Relaxed structures: C6H6O7

Hydrostatic pressure was applied to C6H6O7. The atoms and the lattice relaxed at each pressure.

C6H6O7 (P212121), relaxed in r2SCAN+D3(BJ):
{"group": "P2_12_12_1", "cell": {"a": 6.205, "b": 8.445, "c": 13.301}, "sites": [["C", "4a", 0.0433, 0.0059, 0.6912], ["C", "4a", 0.1066, 0.4768, 0.03], ["C", "4a", 0.142, 0.8555, 0.6518], ["C", "4a", 0.1695, 0.3858, 0.9356], ["C", "4a", 0.1848, 0.357, 0.3633], ["C", "4a", 0.192, 0.4908, 0.8397], ["H", "4a", 0.0527, 0.6229, 0.2862], ["H", "4a", 0.0667, 0.017, 0.772], ["H", "4a", 0.1237, 0.1054, 0.655], ["H", "4a", 0.1864, 0.6842, 0.4486], ["H", "4a", 0.2218, 0.148, 0.4119], ["H", "4a", 0.231, 0.579, 0.1436], ["O", "4a", 0.0042, 0.7822, 0.5888], ["O", "4a", 0.0093, 0.8505, 0.1426], ["O", "4a", 0.0818, 0.9884, 0.4445], ["O", "4a", 0.1844, 0.2032, 0.1692], ["O", "4a", 0.1879, 0.759, 0.8935], ["O", "4a", 0.2016, 0.5992, 0.2657], ["O", "4a", 0.2273, 0.4625, 0.5758]]}

C6H6O7 (P212121), relaxed in rVV10:
{"group": "P2_12_12_1", "cell": {"a": 6.228, "b": 8.482, "c": 13.401}, "sites": [["C", "4a", 0.0463, 0.0047, 0.6914], ["C", "4a", 0.1058, 0.4759, 0.0301], ["C", "4a", 0.1455, 0.8541, 0.6519], ["C", "4a", 0.1685, 0.3848, 0.9356], ["C", "4a", 0.1863, 0.3574, 0.3629], ["C", "4a", 0.1897, 0.49, 0.8397], ["H", "4a", 0.0533, 0.6255, 0.2857], ["H", "4a", 0.0687, 0.0149, 0.7723], ["H", "4a", 0.1275, 0.105, 0.6562], ["H", "4a", 0.1874, 0.6859, 0.4484], ["H", "4a", 0.2238, 0.146, 0.4106], ["H", "4a", 0.2322, 0.5789, 0.1441], ["O", "4a", 0.0069, 0.78, 0.5885], ["O", "4a", 0.0092, 0.8512, 0.1418], ["O", "4a", 0.0837, 0.9873, 0.444], ["O", "4a", 0.1798, 0.2052, 0.1691], ["O", "4a", 0.1849, 0.7604, 0.8918], ["O", "4a", 0.2034, 0.6008, 0.265], ["O", "4a", 0.2265, 0.4625, 0.5756]]}

C6H6O7 (P212121), at 0.5 GPa, relaxed in r2SCAN+D3(BJ):
{"group": "P2_12_12_1", "cell": {"a": 6.174, "b": 8.331, "c": 13.231}, "sites": [["C", "4a", 0.0436, 0.0058, 0.6921], ["C", "4a", 0.1081, 0.4752, 0.0292], ["C", "4a", 0.142, 0.853, 0.6527], ["C", "4a", 0.1714, 0.3832, 0.9344], ["C", "4a", 0.1838, 0.3558, 0.3633], ["C", "4a", 0.193, 0.4904, 0.8385], ["H", "4a", 0.0509, 0.6252, 0.2845], ["H", "4a", 0.0678, 0.0175, 0.7733], ["H", "4a", 0.1243, 0.1063, 0.6554], ["H", "4a", 0.1835, 0.6876, 0.4472], ["H", "4a", 0.2218, 0.144, 0.4121], ["H", "4a", 0.2322, 0.5808, 0.1427], ["O", "4a", 0.0028, 0.778, 0.5902], ["O", "4a", 0.0115, 0.8498, 0.1407], ["O", "4a", 0.0812, 0.9849, 0.4446], ["O", "4a", 0.1831, 0.2063, 0.1697], ["O", "4a", 0.1876, 0.7619, 0.8927], ["O", "4a", 0.2002, 0.5999, 0.2637], ["O", "4a", 0.2258, 0.4607, 0.5742]]}

C6H6O7 (P212121), at 0.5 GPa, relaxed in rVV10:
{"group": "P2_12_12_1", "cell": {"a": 6.194, "b": 8.36, "c": 13.345}, "sites": [["C", "4a", 0.046, 0.0048, 0.692], ["C", "4a", 0.1072, 0.4737, 0.0292], ["C", "4a", 0.1443, 0.8514, 0.6529], ["C", "4a", 0.1714, 0.3821, 0.9343], ["C", "4a", 0.1849, 0.3554, 0.3633], ["C", "4a", 0.1915, 0.4901, 0.8388], ["H", "4a", 0.0506, 0.6271, 0.2843], ["H", "4a", 0.0694, 0.0163, 0.7731], ["H", "4a", 0.1278, 0.1059, 0.6559], ["H", "4a", 0.183, 0.689, 0.447], ["H", "4a", 0.2239, 0.1409, 0.4107], ["H", "4a", 0.2323, 0.5809, 0.1429], ["O", "4a", 0.0037, 0.7752, 0.5904], ["O", "4a", 0.0119, 0.8496, 0.1392], ["O", "4a", 0.0834, 0.982, 0.4442], ["O", "4a", 0.1798, 0.2088, 0.1698], ["O", "4a", 0.1847, 0.7641, 0.8911], ["O", "4a", 0.201, 0.6006, 0.2632], ["O", "4a", 0.2258, 0.4603, 0.5739]]}

C6H6O7 (P212121), at 1 GPa, relaxed in r2SCAN+D3(BJ):
{"group": "P2_12_12_1", "cell": {"a": 6.143, "b": 8.237, "c": 13.181}, "sites": [["C", "4a", 0.0443, 0.0054, 0.6928], ["C", "4a", 0.1084, 0.4739, 0.0286], ["C", "4a", 0.1423, 0.8507, 0.6534], ["C", "4a", 0.1727, 0.3811, 0.9336], ["C", "4a", 0.1835, 0.3546, 0.3633], ["C", "4a", 0.1934, 0.4901, 0.8377], ["H", "4a", 0.0495, 0.6274, 0.2836], ["H", "4a", 0.0693, 0.0176, 0.7742], ["H", "4a", 0.1256, 0.1068, 0.6556], ["H", "4a", 0.181, 0.6899, 0.4463], ["H", "4a", 0.2227, 0.1407, 0.4125], ["H", "4a", 0.232, 0.5822, 0.1422], ["O", "4a", 0.0015, 0.7743, 0.5914], ["O", "4a", 0.013, 0.8488, 0.1393], ["O", "4a", 0.0821, 0.9819, 0.445], ["O", "4a", 0.1817, 0.2094, 0.1701], ["O", "4a", 0.1866, 0.7642, 0.8923], ["O", "4a", 0.1992, 0.6006, 0.2624], ["O", "4a", 0.2258, 0.4593, 0.5733]]}

C6H6O7 (P212121), at 1 GPa, relaxed in rVV10:
{"group": "P2_12_12_1", "cell": {"a": 6.163, "b": 8.264, "c": 13.303}, "sites": [["C", "4a", 0.0481, 0.0047, 0.6932], ["C", "4a", 0.106, 0.4724, 0.028], ["C", "4a", 0.1462, 0.8493, 0.654], ["C", "4a", 0.1711, 0.3801, 0.933], ["C", "4a", 0.1862, 0.3541, 0.3633], ["C", "4a", 0.1905, 0.49, 0.8375], ["H", "4a", 0.0505, 0.6288, 0.283], ["H", "4a", 0.0719, 0.0163, 0.7745], ["H", "4a", 0.1306, 0.1067, 0.6569], ["H", "4a", 0.1823, 0.6914, 0.4456], ["H", "4a", 0.2269, 0.1378, 0.4116], ["H", "4a", 0.2313, 0.5821, 0.1417], ["O", "4a", 0.0042, 0.7716, 0.5921], ["O", "4a", 0.0116, 0.8484, 0.1377], ["O", "4a", 0.0857, 0.979, 0.4451], ["O", "4a", 0.1768, 0.2115, 0.1705], ["O", "4a", 0.1818, 0.7664, 0.8908], ["O", "4a", 0.2012, 0.6008, 0.2615], ["O", "4a", 0.227, 0.4591, 0.5722]]}

C6H6O7 (P212121), at 1.5 GPa, relaxed in r2SCAN+D3(BJ):
{"group": "P2_12_12_1", "cell": {"a": 6.111, "b": 8.166, "c": 13.13}, "sites": [["C", "4a", 0.0448, 0.005, 0.6933], ["C", "4a", 0.1089, 0.4731, 0.0281], ["C", "4a", 0.1422, 0.8486, 0.6539], ["C", "4a", 0.1744, 0.3796, 0.9329], ["C", "4a", 0.183, 0.3536, 0.3634], ["C", "4a", 0.1942, 0.4899, 0.8369], ["H", "4a", 0.0478, 0.6292, 0.2828], ["H", "4a", 0.0705, 0.0175, 0.775], ["H", "4a", 0.1267, 0.1068, 0.6558], ["H", "4a", 0.1781, 0.6914, 0.4457], ["H", "4a", 0.2235, 0.138, 0.4128], ["H", "4a", 0.2318, 0.5838, 0.1418], ["O", "4a", 0.0001, 0.2713, 0.9077], ["O", "4a", 0.0146, 0.848, 0.1378], ["O", "4a", 0.0828, 0.9798, 0.4455], ["O", "4a", 0.1809, 0.2123, 0.1703], ["O", "4a", 0.1857, 0.766, 0.8918], ["O", "4a", 0.1977, 0.6009, 0.2613], ["O", "4a", 0.2255, 0.4579, 0.5724]]}

C6H6O7 (P212121), at 1.5 GPa, relaxed in rVV10:
{"group": "P2_12_12_1", "cell": {"a": 6.131, "b": 8.195, "c": 13.261}, "sites": [["C", "4a", 0.0485, 0.0043, 0.6937], ["C", "4a", 0.1067, 0.4716, 0.0273], ["C", "4a", 0.1458, 0.8473, 0.6545], ["C", "4a", 0.1731, 0.3786, 0.9322], ["C", "4a", 0.1856, 0.353, 0.3634], ["C", "4a", 0.1914, 0.4899, 0.8367], ["H", "4a", 0.0487, 0.6304, 0.2821], ["H", "4a", 0.0732, 0.0164, 0.7752], ["H", "4a", 0.1317, 0.1067, 0.6569], ["H", "4a", 0.179, 0.6927, 0.4448], ["H", "4a", 0.2278, 0.1352, 0.412], ["H", "4a", 0.2312, 0.5834, 0.1411], ["O", "4a", 0.0022, 0.7686, 0.5931], ["O", "4a", 0.0134, 0.8474, 0.1364], ["O", "4a", 0.0862, 0.9771, 0.4458], ["O", "4a", 0.1762, 0.2143, 0.1707], ["O", "4a", 0.181, 0.7682, 0.8904], ["O", "4a", 0.1996, 0.6008, 0.2604], ["O", "4a", 0.2265, 0.4578, 0.5714]]}

C6H6O7 (P212121), at 2 GPa, relaxed in r2SCAN+D3(BJ):
{"group": "P2_12_12_1", "cell": {"a": 6.082, "b": 8.105, "c": 13.084}, "sites": [["C", "4a", 0.0455, 0.0043, 0.6939], ["C", "4a", 0.1092, 0.4725, 0.0275], ["C", "4a", 0.1423, 0.8465, 0.6543], ["C", "4a", 0.1758, 0.3782, 0.9323], ["C", "4a", 0.1827, 0.353, 0.3635], ["C", "4a", 0.1947, 0.4895, 0.8362], ["H", "4a", 0.0463, 0.6311, 0.2821], ["H", "4a", 0.0719, 0.017, 0.7757], ["H", "4a", 0.128, 0.1066, 0.656], ["H", "4a", 0.1756, 0.6926, 0.4451], ["H", "4a", 0.2245, 0.1361, 0.4132], ["H", "4a", 0.2317, 0.5853, 0.1413], ["O", "4a", 0.0014, 0.2686, 0.907], ["O", "4a", 0.0159, 0.8476, 0.1366], ["O", "4a", 0.0837, 0.9783, 0.446], ["O", "4a", 0.1798, 0.215, 0.1703], ["O", "4a", 0.1846, 0.7673, 0.8914], ["O", "4a", 0.1965, 0.6014, 0.2602], ["O", "4a", 0.2252, 0.4566, 0.5716]]}

C6H6O7 (P212121), at 2 GPa, relaxed in rVV10:
{"group": "P2_12_12_1", "cell": {"a": 6.101, "b": 8.138, "c": 13.218}, "sites": [["C", "4a", 0.0489, 0.0037, 0.6941], ["C", "4a", 0.1075, 0.4711, 0.0267], ["C", "4a", 0.1455, 0.8453, 0.6549], ["C", "4a", 0.175, 0.3774, 0.9316], ["C", "4a", 0.1849, 0.3524, 0.3634], ["C", "4a", 0.1923, 0.4896, 0.836], ["H", "4a", 0.0471, 0.6322, 0.2813], ["H", "4a", 0.0743, 0.016, 0.7759], ["H", "4a", 0.1327, 0.1064, 0.657], ["H", "4a", 0.1759, 0.6938, 0.4442], ["H", "4a", 0.2283, 0.1334, 0.4126], ["H", "4a", 0.2313, 0.585, 0.1406], ["O", "4a", 0.0003, 0.766, 0.5938], ["O", "4a", 0.015, 0.8469, 0.1352], ["O", "4a", 0.0868, 0.9758, 0.4467], ["O", "4a", 0.1755, 0.2169, 0.1707], ["O", "4a", 0.1804, 0.7693, 0.8902], ["O", "4a", 0.1982, 0.6012, 0.2593], ["O", "4a", 0.2259, 0.4566, 0.5706]]}
